Crystal record: TaNbC2 (P-3m1)

This crystal was derived from TaNbN2 (P-3m1; itself made from NbN by substitution) by replacing N by C.

How was it computed?
The geometry is from PBEsol (VASP, 520 eV cutoff) under symmetry constraints. Values from the machine-learned potential SevenNet-0 follow a separate relaxation.

Computing times, on virtual CPUs of a shared server
Method | k-points | One run
PBEsol (VASP) | 15×15×4 | 4.4 min on 2 CPUs
SevenNet-0 | n/a | under 1 s on 1 CPU
One run is the wall time to compute the 8-atom cell from scratch, at fixed geometry with those k-points, plus any analysis of its bands, orbitals and charges, which differs between methods.

The density of states is a broadened average over interpolated bands, and can be 20% or more from the value at the Fermi level itself. The formation energy's elemental references include diamond-cubic C.

What does the calculation predict?
Formation energy (eV/atom): PBEsol gives −0.591, SevenNet-0 gives −0.484
Volume per atom (Å³): PBEsol gives 11.24, SevenNet-0 gives 11.67
Bulk modulus (GPa): SevenNet-0 gives 282
Density of states at E_F (states/eV per atom): PBEsol gives 0.21

It has no band gap in PBEsol, and the states at the Fermi level are mainly Nb d and Ta d.

What has been measured?
A sample of this composition has been made, with a cell that fits Fm-3m (Demirskyi et al., 2022).

What is known of its stability?
At 0 K, SevenNet-0 finds no imaginary vibration in a supercell of 32 atoms.

Where are the atoms?
The crystal is trigonal (P-3m1). Its primitive cell in extended XYZ format, in Å:
8
Lattice="3.1203 0 0 -1.5601 2.7022 0 0 0 10.6635" pbc="T T T"
C 0 0 0
C 0 0 5.332
C 1.56 0.901 2.682
C 0 1.801 7.982
Nb 1.56 0.901 9.438
Nb 0 1.801 1.225
Ta 0 1.801 4.093
Ta 1.56 0.901 6.571